Relaxed structures: Pt3Pd13

In Pt3Pd13, one Pd atom in 26 (site 2 of 7) was replaced by Zn or Au. All runs used one cell of 32 atoms, in which the atoms and the lattice relaxed.

Pt3Pd13 (Amm2), relaxed in r2SCAN:
{"group": "Amm2", "cell": {"a": 7.861, "b": 7.803, "c": 7.808}, "sites": [["Pd", "2a", 0, 0, 0.0005], ["Pd", "2a", 0, 0, 0.4984], ["Pd", "2b", 0.5, 0, 0.9998], ["Pd", "4c", 0.2502, 0, 0.748], ["Pd", "4d", 0, 0.2498, 0.2491], ["Pd", "4e", 0.5, 0.2493, 0.7486], ["Pd", "8f", 0.2499, 0.2495, 0.999], ["Pt", "2b", 0.5, 0, 0.4969], ["Pt", "4c", 0.2503, 0, 0.25]]}

Pt3Pd13 (Amm2), relaxed in PBEsol:
{"group": "Amm2", "cell": {"a": 7.788, "b": 7.748, "c": 7.755}, "sites": [["Pd", "2a", 0, 0, 0.0001], ["Pd", "2a", 0, 0, 0.4985], ["Pd", "2b", 0.5, 0, 0.9996], ["Pd", "4c", 0.25, 0, 0.7482], ["Pd", "4d", 0, 0.2498, 0.249], ["Pd", "4e", 0.5, 0.2495, 0.7486], ["Pd", "8f", 0.2499, 0.2497, 0.999], ["Pt", "2b", 0.5, 0, 0.4975], ["Pt", "4c", 0.2501, 0, 0.2497]]}

Pt3Pd13 (Amm2), relaxed in HSE06:
{"group": "Amm2", "cell": {"a": 7.906, "b": 7.651, "c": 7.883}, "sites": [["Pd", "2a", 0, 0, 0.0012], ["Pd", "2a", 0, 0, 0.4982], ["Pd", "2b", 0.5, 0, 0.0001], ["Pd", "4c", 0.2505, 0, 0.7475], ["Pd", "4d", 0, 0.2497, 0.2492], ["Pd", "4e", 0.5, 0.2492, 0.7484], ["Pd", "8f", 0.2506, 0.2494, 0.9991], ["Pt", "2b", 0.5, 0, 0.4958], ["Pt", "4c", 0.2506, 0, 0.2506]]}

Zn substituting for Pd (site 2 of 7) in Pt3Pd13 (Amm2), 1 in 26, relaxed in r2SCAN:
{"group": "Imm2", "cell": {"a": 7.798, "b": 15.661, "c": 7.817}, "sites": [["Pd", "2a", 0, 0, 0.9997], ["Pd", "2b", 0, 0.5, 0.5026], ["Pd", "2b", 0, 0.5, 0.9992], ["Pd", "4c", 0.2451, 0, 0.747], ["Pd", "4c", 0.2456, 0, 0.2549], ["Pd", "4d", 0, 0.125, 0.2539], ["Pd", "4d", 0, 0.2508, 0.0008], ["Pd", "4d", 0, 0.3768, 0.251], ["Pd", "8e", 0.2463, 0.1242, 0.5007], ["Pd", "8e", 0.2479, 0.1238, 0.001], ["Pd", "8e", 0.2495, 0.2503, 0.2516], ["Pt", "4d", 0, 0.1246, 0.7471], ["Pt", "4d", 0, 0.2524, 0.5032], ["Pt", "4d", 0, 0.3761, 0.7519], ["Zn", "2a", 0, 0, 0.4998]]}

Zn substituting for Pd (site 2 of 7) in Pt3Pd13 (Amm2), 1 in 26, relaxed in PBEsol:
{"group": "Imm2", "cell": {"a": 7.743, "b": 15.523, "c": 7.762}, "sites": [["Pd", "2a", 0, 0, 0.0001], ["Pd", "2b", 0, 0.5, 0.5021], ["Pd", "2b", 0, 0.5, 0.9999], ["Pd", "4c", 0.2458, 0, 0.7477], ["Pd", "4c", 0.2467, 0, 0.2542], ["Pd", "4d", 0, 0.1248, 0.2532], ["Pd", "4d", 0, 0.2506, 0.001], ["Pd", "4d", 0, 0.3764, 0.2509], ["Pd", "8e", 0.2468, 0.1242, 0.5008], ["Pd", "8e", 0.2485, 0.1241, 0.001], ["Pd", "8e", 0.2498, 0.2502, 0.2515], ["Pt", "4d", 0, 0.1246, 0.7481], ["Pt", "4d", 0, 0.2517, 0.5026], ["Pt", "4d", 0, 0.3759, 0.7519], ["Zn", "2a", 0, 0, 0.4993]]}

Zn substituting for Pd (site 2 of 7) in Pt3Pd13 (Amm2), 1 in 26, relaxed in HSE06:
{"group": "Imm2", "cell": {"a": 7.636, "b": 15.808, "c": 7.888}, "sites": [["Pd", "2a", 0, 0, 0.0009], ["Pd", "2b", 0, 0.5, 0.5028], ["Pd", "2b", 0, 0.5, 0.9984], ["Pd", "4c", 0.242, 0, 0.7458], ["Pd", "4c", 0.244, 0, 0.2559], ["Pd", "4d", 0, 0.1253, 0.2551], ["Pd", "4d", 0, 0.2506, 0.0009], ["Pd", "4d", 0, 0.3789, 0.2493], ["Pd", "8e", 0.2448, 0.1252, 0.5007], ["Pd", "8e", 0.2465, 0.1231, 0.0008], ["Pd", "8e", 0.2499, 0.2494, 0.7518], ["Pt", "4d", 0, 0.1244, 0.7451], ["Pt", "4d", 0, 0.2554, 0.5039], ["Pt", "4d", 0, 0.3779, 0.754], ["Zn", "2a", 0, 0, 0.4986]]}

Au substituting for Pd (site 2 of 7) in Pt3Pd13 (Amm2), 1 in 26, relaxed in r2SCAN:
{"group": "Imm2", "cell": {"a": 7.821, "b": 15.742, "c": 7.823}, "sites": [["Au", "2a", 0, 0, 0.5009], ["Pd", "2a", 0, 0, 0.0007], ["Pd", "2b", 0, 0.5, 0.0005], ["Pd", "2b", 0, 0.5, 0.4986], ["Pd", "4c", 0.248, 0.5, 0.2509], ["Pd", "4c", 0.2495, 0.5, 0.7478], ["Pd", "4d", 0, 0.1262, 0.7498], ["Pd", "4d", 0, 0.2503, 0.9994], ["Pd", "4d", 0, 0.3749, 0.7478], ["Pd", "8e", 0.2488, 0.3744, 0.9989], ["Pd", "8e", 0.2494, 0.25, 0.7484], ["Pd", "8e", 0.2497, 0.1251, 0.999], ["Pt", "4d", 0, 0.1263, 0.248], ["Pt", "4d", 0, 0.2504, 0.4966], ["Pt", "4d", 0, 0.3747, 0.2497]]}

Au substituting for Pd (site 2 of 7) in Pt3Pd13 (Amm2), 1 in 26, relaxed in PBEsol:
{"group": "Imm2", "cell": {"a": 7.765, "b": 15.597, "c": 7.768}, "sites": [["Au", "2a", 0, 0, 0.5007], ["Pd", "2a", 0, 0, 0.0002], ["Pd", "2b", 0, 0.5, 0], ["Pd", "2b", 0, 0.5, 0.4987], ["Pd", "4c", 0.248, 0.5, 0.2509], ["Pd", "4c", 0.2494, 0.5, 0.7477], ["Pd", "4d", 0, 0.126, 0.75], ["Pd", "4d", 0, 0.2502, 0.9993], ["Pd", "4d", 0, 0.3749, 0.748], ["Pd", "8e", 0.2488, 0.3744, 0.9989], ["Pd", "8e", 0.2496, 0.25, 0.7485], ["Pd", "8e", 0.25, 0.1251, 0.999], ["Pt", "4d", 0, 0.126, 0.2477], ["Pt", "4d", 0, 0.2502, 0.4972], ["Pt", "4d", 0, 0.3748, 0.2495]]}

Au substituting for Pd (site 2 of 7) in Pt3Pd13 (Amm2), 1 in 26, relaxed in HSE06:
{"group": "Imm2", "cell": {"a": 7.649, "b": 15.87, "c": 7.908}, "sites": [["Au", "2a", 0, 0, 0.4984], ["Pd", "2a", 0, 0, 0], ["Pd", "2b", 0, 0.5, 0.5021], ["Pd", "2b", 0, 0.5, 0.9977], ["Pd", "4c", 0.2488, 0, 0.7519], ["Pd", "4c", 0.2491, 0.5, 0.7491], ["Pd", "4d", 0, 0.1269, 0.2518], ["Pd", "4d", 0, 0.2502, 0.0006], ["Pd", "4d", 0, 0.3759, 0.2518], ["Pd", "8e", 0.249, 0.1251, 0.0012], ["Pd", "8e", 0.2495, 0.2505, 0.2519], ["Pd", "8e", 0.2495, 0.3738, 0.0007], ["Pt", "4d", 0, 0.1262, 0.7503], ["Pt", "4d", 0, 0.2517, 0.5043], ["Pt", "4d", 0, 0.3748, 0.7503]]}
